Relaxed structures: Cu2ZnSnS4

In Cu2ZnSnS4, one Zn atom in 5 was replaced by Cr, Mo or Ru. All runs used one cell of 40 atoms, in which the atoms and the lattice relaxed.

Cr substituting for Zn in Cu2ZnSnS4 (I-42m), 1 in 5, spin-polarized, relaxed in r2SCAN:
{"group": "I-4", "cell": {"a": 12.174, "c": 10.736}, "sites": [["Cr", "2a", 0, 0, 0], ["Cu", "2c", 0, 0.5, 0.25], ["Cu", "2d", 0, 0.5, 0.75], ["Cu", "8g", 0.0982, 0.7996, 0.7535], ["Cu", "8g", 0.1005, 0.8016, 0.2471], ["S", "8g", 0.0409, 0.6535, 0.634], ["S", "8g", 0.0504, 0.1511, 0.8714], ["S", "8g", 0.0516, 0.1529, 0.3648], ["S", "8g", 0.0554, 0.648, 0.1333], ["S", "8g", 0.2464, 0.2499, 0.6337], ["Sn", "2b", 0, 0, 0.5], ["Sn", "8g", 0.1009, 0.3065, 0.0005], ["Zn", "8g", 0.1024, 0.2975, 0.4987]]}

Cr substituting for Zn in Cu2ZnSnS4 (I-42m), 1 in 5, spin-polarized, relaxed in PBEsol:
{"group": "I-4", "cell": {"a": 12.063, "c": 10.686}, "sites": [["Cr", "2a", 0, 0, 0], ["Cu", "2c", 0, 0.5, 0.25], ["Cu", "2d", 0, 0.5, 0.75], ["Cu", "8g", 0.0985, 0.8005, 0.7526], ["Cu", "8g", 0.1006, 0.8009, 0.2486], ["S", "8g", 0.0411, 0.6538, 0.6366], ["S", "8g", 0.0487, 0.1442, 0.8679], ["S", "8g", 0.0518, 0.1549, 0.364], ["S", "8g", 0.0562, 0.648, 0.1348], ["S", "8g", 0.2452, 0.2512, 0.6354], ["Sn", "2b", 0, 0, 0.5], ["Sn", "8g", 0.1004, 0.3034, 0.9989], ["Zn", "8g", 0.1015, 0.2986, 0.4995]]}

Cr substituting for Zn in Cu2ZnSnS4 (I-42m), 1 in 5, spin-polarized, relaxed in r2SCAN+rVV10:
{"group": "I-4", "cell": {"a": 12.127, "c": 10.681}, "sites": [["Cr", "2a", 0, 0, 0], ["Cu", "2c", 0, 0.5, 0.25], ["Cu", "2d", 0, 0.5, 0.75], ["Cu", "8g", 0.0982, 0.7996, 0.7537], ["Cu", "8g", 0.1004, 0.8018, 0.247], ["S", "8g", 0.0403, 0.6538, 0.6344], ["S", "8g", 0.0504, 0.1509, 0.8715], ["S", "8g", 0.0517, 0.153, 0.3643], ["S", "8g", 0.0558, 0.6479, 0.1336], ["S", "8g", 0.2463, 0.2499, 0.6341], ["Sn", "2b", 0, 0, 0.5], ["Sn", "8g", 0.1009, 0.3069, 0.0005], ["Zn", "8g", 0.1026, 0.2973, 0.4986]]}

Mo substituting for Zn in Cu2ZnSnS4 (I-42m), 1 in 5, spin-polarized, relaxed in r2SCAN:
{"group": "I-4", "cell": {"a": 12.201, "c": 10.758}, "sites": [["Cu", "2c", 0, 0.5, 0.25], ["Cu", "2d", 0, 0.5, 0.75], ["Cu", "8g", 0.0988, 0.7983, 0.2494], ["Cu", "8g", 0.0994, 0.8012, 0.7512], ["Mo", "2a", 0, 0, 0], ["S", "8g", 0.039, 0.6547, 0.6371], ["S", "8g", 0.0475, 0.1385, 0.8649], ["S", "8g", 0.0517, 0.155, 0.3679], ["S", "8g", 0.0561, 0.6472, 0.1326], ["S", "8g", 0.2453, 0.251, 0.6358], ["Sn", "2b", 0, 0, 0.5], ["Sn", "8g", 0.1012, 0.3047, 0.9972], ["Zn", "8g", 0.1027, 0.299, 0.501]]}

Mo substituting for Zn in Cu2ZnSnS4 (I-42m), 1 in 5, spin-polarized, relaxed in PBEsol:
{"group": "I-4", "cell": {"a": 12.131, "c": 10.646}, "sites": [["Cu", "2c", 0, 0.5, 0.25], ["Cu", "2d", 0, 0.5, 0.75], ["Cu", "8g", 0.0989, 0.798, 0.2495], ["Cu", "8g", 0.099, 0.8016, 0.7515], ["Mo", "2a", 0, 0, 0], ["S", "8g", 0.0374, 0.6554, 0.6396], ["S", "8g", 0.0476, 0.137, 0.8638], ["S", "8g", 0.052, 0.1562, 0.3656], ["S", "8g", 0.057, 0.6468, 0.1342], ["S", "8g", 0.2444, 0.2516, 0.6378], ["Sn", "2b", 0, 0, 0.5], ["Sn", "8g", 0.1014, 0.305, 0.9967], ["Zn", "8g", 0.1029, 0.2988, 0.5008]]}

Mo substituting for Zn in Cu2ZnSnS4 (I-42m), 1 in 5, spin-polarized, relaxed in r2SCAN+rVV10:
{"group": "I-4", "cell": {"a": 12.154, "c": 10.702}, "sites": [["Cu", "2c", 0, 0.5, 0.25], ["Cu", "2d", 0, 0.5, 0.75], ["Cu", "8g", 0.0988, 0.7982, 0.2494], ["Cu", "8g", 0.0994, 0.8014, 0.7515], ["Mo", "2a", 0, 0, 0], ["S", "8g", 0.0386, 0.6549, 0.6376], ["S", "8g", 0.0478, 0.1387, 0.8643], ["S", "8g", 0.0518, 0.1553, 0.3675], ["S", "8g", 0.0562, 0.6471, 0.1327], ["S", "8g", 0.2455, 0.2511, 0.6359], ["Sn", "2b", 0, 0, 0.5], ["Sn", "8g", 0.1012, 0.3049, 0.9967], ["Zn", "8g", 0.1029, 0.2989, 0.5009]]}

Ru substituting for Zn in Cu2ZnSnS4 (I-42m), 1 in 5, relaxed in r2SCAN:
{"group": "I-4", "cell": {"a": 12.19, "c": 10.675}, "sites": [["Cu", "2c", 0, 0.5, 0.25], ["Cu", "2d", 0, 0.5, 0.75], ["Cu", "8g", 0.0948, 0.8016, 0.7565], ["Cu", "8g", 0.1021, 0.8023, 0.246], ["Ru", "2a", 0, 0, 0], ["S", "8g", 0.0374, 0.6562, 0.638], ["S", "8g", 0.0486, 0.1408, 0.8744], ["S", "8g", 0.0512, 0.153, 0.365], ["S", "8g", 0.0554, 0.6482, 0.1326], ["S", "8g", 0.2472, 0.2504, 0.635], ["Sn", "2b", 0, 0, 0.5], ["Sn", "8g", 0.1011, 0.307, 0.9962], ["Zn", "8g", 0.1037, 0.2975, 0.4993]]}

Ru substituting for Zn in Cu2ZnSnS4 (I-42m), 1 in 5, relaxed in PBEsol:
{"group": "I-4", "cell": {"a": 12.113, "c": 10.591}, "sites": [["Cu", "2c", 0, 0.5, 0.25], ["Cu", "2d", 0, 0.5, 0.75], ["Cu", "8g", 0.0954, 0.8021, 0.756], ["Cu", "8g", 0.1016, 0.8015, 0.247], ["Ru", "2a", 0, 0, 0], ["S", "8g", 0.0363, 0.6568, 0.6404], ["S", "8g", 0.0482, 0.1381, 0.8715], ["S", "8g", 0.0515, 0.1544, 0.3632], ["S", "8g", 0.0566, 0.6478, 0.1344], ["S", "8g", 0.246, 0.2511, 0.6369], ["Sn", "2b", 0, 0, 0.5], ["Sn", "8g", 0.101, 0.3066, 0.9956], ["Zn", "8g", 0.1035, 0.2976, 0.4993]]}

Ru substituting for Zn in Cu2ZnSnS4 (I-42m), 1 in 5, relaxed in r2SCAN+rVV10:
{"group": "I-4", "cell": {"a": 12.144, "c": 10.618}, "sites": [["Cu", "2c", 0, 0.5, 0.25], ["Cu", "2d", 0, 0.5, 0.75], ["Cu", "8g", 0.0949, 0.8017, 0.7568], ["Cu", "8g", 0.102, 0.8021, 0.2462], ["Ru", "2a", 0, 0, 0], ["S", "8g", 0.0368, 0.6566, 0.6384], ["S", "8g", 0.0489, 0.1409, 0.8741], ["S", "8g", 0.0513, 0.1532, 0.3645], ["S", "8g", 0.0555, 0.6481, 0.1328], ["S", "8g", 0.2473, 0.2504, 0.6351], ["Sn", "2b", 0, 0, 0.5], ["Sn", "8g", 0.1011, 0.3074, 0.9958], ["Zn", "8g", 0.104, 0.2973, 0.499]]}
